Orthorhombic In6N3P2As from first principles

The starting structure is that of InP (Fm-3m), with 1/2 of the P replaced by N and 1/6 of the P replaced by As in one ordered arrangement.

How was it computed?
VASP relaxed the cell in r2SCAN, with PBE PAW potentials (N, P, As, In_d), a 520 eV cutoff, Gaussian smearing of 0.1 eV. A copy was also relaxed with PBEsol (VASP).

Computing times, on virtual CPUs of a shared AMD EPYC server
Method | k-points | One run
r2SCAN (VASP) | 9×6×3 | 3.8 min on 6 CPUs
PBEsol (VASP) | 9×6×3 | 5.3 min on 2 CPUs
r2SCAN+D4 (VASP) | 9×6×3 | 8.4 min on 6 CPUs
MS-PBEl (VASP) | 9×6×3 | 3.6 min on 8 CPUs
HSE06 (VASP) | 10×8×4 | 3.7 h on 16 CPUs
One run is the wall time to compute the 12-atom cell from scratch, at fixed geometry with those k-points, plus any analysis of its bands, orbitals and charges, which differs between methods. HSE06 (VASP) takes its exact exchange from every second k-point along each axis.

A machine-learned potential finds that this structure, once disturbed, distorts and gains at least 112 meV per atom. The formation energy's elemental references include orthorhombic P. Optical values are for the mean permittivity over polarisations, from direct transitions, broadened by 0.1 eV or more, and lack excitons, local fields and phonons. They have a k-mesh of their own (18×12×6), which can leave them a few per cent off. Free electrons have Gaussian fillings of 0.2 eV here, and an assumed damping of 0.1 eV. In tests on known metals, the reflectance of orange or red light was typically 5 points off, but up to 30 in coloured ones such as copper and gold.

Where are the atoms?
Orthorhombic, Pmm2 (No. 25), with a = 3.483 Å, b = 5.235 Å, c = 11.233 Å
N 1b (0, 1/2, 0.3151), 1c (1/2, 0, 0.8512), 1b (0, 1/2, 0.9983)
P 1c (1/2, 0, 0.1597), 1c (1/2, 0, 0.5047)
As 1b (0, 1/2, 0.6684)
In 1a (0, 0, 0.9834), 1a (0, 0, 0.3315), 1d (1/2, 1/2, 0.4502), 1a (0, 0, 0.7055), 1d (1/2, 1/2, 0.8703), 1d (1/2, 1/2, 0.1617)

What does the calculation predict?
Formation energy (eV/atom): r2SCAN gives 0.149, PBEsol gives 0.204
Volume per atom (Å³): r2SCAN gives 17.07, PBEsol gives 16.83
Reflectance at 589 nm (%): r2SCAN gives 34.5, PBEsol gives 43.4
Refractive index at 589 nm: r2SCAN gives 3.52, PBEsol gives 4.01

It has no band gap in r2SCAN. It has none in HSE06 either. MS-PBEl in the program VASP disagrees on the formation energy, giving 0.361 eV/atom.

What is known of its stability?
At 0 K, the machine-learned potential MACE-MPA-0 finds it unstable, with imaginary vibration at the zone centre (down to 214i cm⁻¹). In r2SCAN it is unstable against its elements.